Relaxed structures: PbBi2SnO6

In PbBi2SnO6, every Bi atom was replaced by Sc, Ti, Sb or La. Each began in the structure of PbBi2SnO6, and the atoms and the lattice relaxed within its symmetry.

PbBi2SnO6 (R3), relaxed in PBEsol (our DFT code):
{"group": "R3", "cell": {"a": 5.991, "c": 15.115}, "sites": [["Bi", "3a", 0, 0, 0.2225], ["Bi", "3a", 0, 0, 0.728], ["O", "9b", 0.0005, 0.6097, 0.7901], ["O", "9b", 0.0829, 0.402, 0.2832], ["Pb", "3a", 0, 0, 0.9992], ["Sn", "3a", 0, 0, 0.5179]]}

PbBi2SnO6 (R3), relaxed in B1WC (VASP):
{"group": "R3", "cell": {"a": 5.985, "c": 14.838}, "sites": [["Bi", "3a", 0, 0, 0.2719], ["Bi", "3a", 0, 0, 0.7769], ["O", "9b", 0.0147, 0.2618, 0.3822], ["O", "9b", 0.066, 0.7299, 0.5439], ["Pb", "3a", 0, 0, 0.0027], ["Sn", "3a", 0, 0, 0.483]]}

PbBi2SnO6 (R3), relaxed in LDA (CP2K):
{"group": "R3", "cell": {"a": 5.942, "c": 15.024}, "sites": [["Bi", "3a", 0, 0, 0.2712], ["Bi", "3a", 0, 0, 0.7765], ["O", "9b", 0.0014, 0.6093, 0.2098], ["O", "9b", 0.004, 0.2608, 0.3845], ["Pb", "3a", 0, 0, 0.9995], ["Sn", "3a", 0, 0, 0.4825]]}

PbSc2SnO6 (R3), relaxed in B1WC (VASP):
{"group": "R3", "cell": {"a": 5.51, "c": 14.615}, "sites": [["O", "9b", 0.0093, 0.6733, 0.7941], ["O", "9b", 0.1064, 0.3585, 0.2856], ["Pb", "3a", 0, 0, 0.9879], ["Sc", "3a", 0, 0, 0.216], ["Sc", "3a", 0, 0, 0.7256], ["Sn", "3a", 0, 0, 0.5188]]}

PbTi2SnO6 (R3m), relaxed in r2SCAN (our DFT code):
{"group": "R3m", "cell": {"a": 5.591, "c": 13.97}, "sites": [["O", "9b", 0.0044, 0.5022, 0.5419], ["O", "9b", 0.0106, 0.5053, 0.0464], ["Pb", "3a", 0, 0, 0.0088], ["Sn", "3a", 0, 0, 0.4964], ["Ti", "3a", 0, 0, 0.2689], ["Ti", "3a", 0, 0, 0.7737]]}

PbTi2SnO6 (R3m), relaxed in B1WC (VASP):
{"group": "R3m", "cell": {"a": 5.533, "c": 13.771}, "sites": [["O", "9b", 0.0052, 0.5026, 0.5409], ["O", "9b", 0.0112, 0.5056, 0.0449], ["Pb", "3a", 0, 0, 0.0113], ["Sn", "3a", 0, 0, 0.4998], ["Ti", "3a", 0, 0, 0.2703], ["Ti", "3a", 0, 0, 0.7742]]}

PbTi2SnO6 (R3m), relaxed in HSE06 (our DFT code):
{"group": "R3m", "cell": {"a": 5.576, "c": 13.97}, "sites": [["O", "9b", 0.0035, 0.5018, 0.5422], ["O", "9b", 0.0092, 0.5046, 0.0465], ["Pb", "3a", 0, 0, 0.0082], ["Sn", "3a", 0, 0, 0.4965], ["Ti", "3a", 0, 0, 0.2686], ["Ti", "3a", 0, 0, 0.7734]]}

PbSb2SnO6 (started in R3), relaxed in r2SCAN (our DFT code):
{"group": "R3m", "cell": {"a": 6.043, "c": 17.941}, "sites": [["O", "9b", 0.1734, 0.3468, 0.526], ["O", "9b", 0.1909, 0.3817, 0.0524], ["Pb", "3a", 0, 0, 0.9893], ["Sb", "3a", 0, 0, 0.3132], ["Sb", "3a", 0, 0, 0.7983], ["Sn", "3a", 0, 0, 0.4766]]}

PbSb2SnO6 (R3), relaxed in B1WC (VASP):
{"group": "R3", "cell": {"a": 6.007, "c": 17.725}, "sites": [["O", "9b", 0.0136, 0.5073, 0.8063], ["O", "9b", 0.0478, 0.523, 0.281], ["Pb", "3a", 0, 0, 0.0117], ["Sb", "3a", 0, 0, 0.2022], ["Sb", "3a", 0, 0, 0.6882], ["Sn", "3a", 0, 0, 0.5233]]}

PbSb2SnO6 (R3), relaxed in HSE06 (our DFT code):
{"group": "R3", "cell": {"a": 6.038, "c": 18.12}, "sites": [["O", "9b", 0.1727, 0.3457, 0.525], ["O", "9b", 0.1909, 0.809, 0.0524], ["Pb", "3a", 0, 0, 0.9905], ["Sb", "3a", 0, 0, 0.3147], ["Sb", "3a", 0, 0, 0.7993], ["Sn", "3a", 0, 0, 0.4762]]}

PbLa2SnO6 (R3), relaxed in PBEsol (our DFT code):
{"group": "R3", "cell": {"a": 5.992, "c": 15.469}, "sites": [["La", "3a", 0, 0, 0.2279], ["La", "3a", 0, 0, 0.7354], ["O", "9b", 0.0452, 0.6987, 0.1234], ["O", "9b", 0.0654, 0.3982, 0.2773], ["Pb", "3a", 0, 0, 0.0023], ["Sn", "3a", 0, 0, 0.5198]]}

PbLa2SnO6 (R3), relaxed in B1WC (VASP):
{"group": "R3", "cell": {"a": 5.971, "c": 15.39}, "sites": [["La", "3a", 0, 0, 0.2641], ["La", "3a", 0, 0, 0.7714], ["O", "9b", 0.0143, 0.6337, 0.2101], ["O", "9b", 0.0662, 0.3981, 0.0564], ["Pb", "3a", 0, 0, 0.9973], ["Sn", "3a", 0, 0, 0.4802]]}
